Relaxed structures: Ga3AlP4

In Ga3AlP4, every Ga atom was replaced by B or In. Each began in the structure of Ga3AlP4, and the atoms and the lattice relaxed within its symmetry.

Ga3AlP4 (P3m1), relaxed in PBEsol (VASP):
{"group": "P3m1", "cell": {"a": 3.84, "c": 12.65}, "sites": [["Al", "1a", 0, 0, 0.2496], ["Ga", "1a", 0, 0, 0.75], ["Ga", "1c", "2/3", "1/3", 0.5007], ["Ga", "1c", "2/3", "1/3", 0.9996], ["P", "1a", 0, 0, 0.4374], ["P", "1a", 0, 0, 0.9368], ["P", "1c", "2/3", "1/3", 0.1864], ["P", "1c", "2/3", "1/3", 0.6874]]}

Ga3AlP4 (P3m1), relaxed in LDA (Quantum ESPRESSO):
{"group": "P3m1", "cell": {"a": 3.807, "c": 12.552}, "sites": [["Al", "1a", 0, 0, 0.2497], ["Ga", "1a", 0, 0, 0.7501], ["Ga", "1c", "2/3", "1/3", 0.5008], ["Ga", "1c", "2/3", "1/3", 0.9996], ["P", "1a", 0, 0, 0.4375], ["P", "1a", 0, 0, 0.9368], ["P", "1c", "2/3", "1/3", 0.1863], ["P", "1c", "2/3", "1/3", 0.6874]]}

B3AlP4 (P3m1), relaxed in PBEsol (VASP):
{"group": "P3m1", "cell": {"a": 3.304, "c": 11.362}, "sites": [["Al", "1a", 0, 0, 0.2558], ["B", "1a", 0, 0, 0.7514], ["B", "1c", "2/3", "1/3", 0.5202], ["B", "1c", "2/3", "1/3", 0.9814], ["P", "1a", 0, 0, 0.4643], ["P", "1a", 0, 0, 0.9259], ["P", "1c", "2/3", "1/3", 0.154], ["P", "1c", "2/3", "1/3", 0.695]]}

B3AlP4 (P3m1), relaxed in LDA (Quantum ESPRESSO):
{"group": "P3m1", "cell": {"a": 3.283, "c": 11.287}, "sites": [["Al", "1a", 0, 0, 0.2559], ["B", "1a", 0, 0, 0.7513], ["B", "1c", "2/3", "1/3", 0.52], ["B", "1c", "2/3", "1/3", 0.9815], ["P", "1a", 0, 0, 0.4642], ["P", "1a", 0, 0, 0.9259], ["P", "1c", "2/3", "1/3", 0.1542], ["P", "1c", "2/3", "1/3", 0.6949]]}

In3AlP4 (P3m1), relaxed in PBEsol (VASP):
{"group": "P3m1", "cell": {"a": 4.074, "c": 13.401}, "sites": [["Al", "1a", 0, 0, 0.2493], ["In", "1a", 0, 0, 0.7503], ["In", "1c", "2/3", "1/3", 0.0073], ["In", "1c", "2/3", "1/3", 0.4937], ["P", "1a", 0, 0, 0.4262], ["P", "1a", 0, 0, 0.9399], ["P", "1c", "2/3", "1/3", 0.1981], ["P", "1c", "2/3", "1/3", 0.6832]]}

In3AlP4 (P3m1), relaxed in LDA (Quantum ESPRESSO):
{"group": "P3m1", "cell": {"a": 4.032, "c": 13.274}, "sites": [["Al", "1a", 0, 0, 0.2493], ["In", "1a", 0, 0, 0.7503], ["In", "1c", "2/3", "1/3", 0.0073], ["In", "1c", "2/3", "1/3", 0.494], ["P", "1a", 0, 0, 0.4263], ["P", "1a", 0, 0, 0.9397], ["P", "1c", "2/3", "1/3", 0.1978], ["P", "1c", "2/3", "1/3", 0.6833]]}

In3AlP4 (P3m1), held on the lattice of Ga3AlP4, relaxed in PBEsol (VASP):
{"group": "P3m1", "cell": {"a": 3.84, "c": 12.65}, "sites": [["Al", "1a", 0, 0, 0.2464], ["In", "1a", 0, 0, 0.7515], ["In", "1c", "2/3", "1/3", 0.0099], ["In", "1c", "2/3", "1/3", 0.4938], ["P", "1a", 0, 0, 0.4238], ["P", "1a", 0, 0, 0.9402], ["P", "1c", "2/3", "1/3", 0.2001], ["P", "1c", "2/3", "1/3", 0.6824]]}

In3AlP4 (P3m1), held on the lattice of Ga3AlP4, relaxed in LDA (Quantum ESPRESSO):
{"group": "P3m1", "cell": {"a": 3.807, "c": 12.552}, "sites": [["Al", "1a", 0, 0, 0.2464], ["In", "1a", 0, 0, 0.7515], ["In", "1c", "2/3", "1/3", 0.0098], ["In", "1c", "2/3", "1/3", 0.494], ["P", "1a", 0, 0, 0.4238], ["P", "1a", 0, 0, 0.94], ["P", "1c", "2/3", "1/3", 0.2], ["P", "1c", "2/3", "1/3", 0.6824]]}
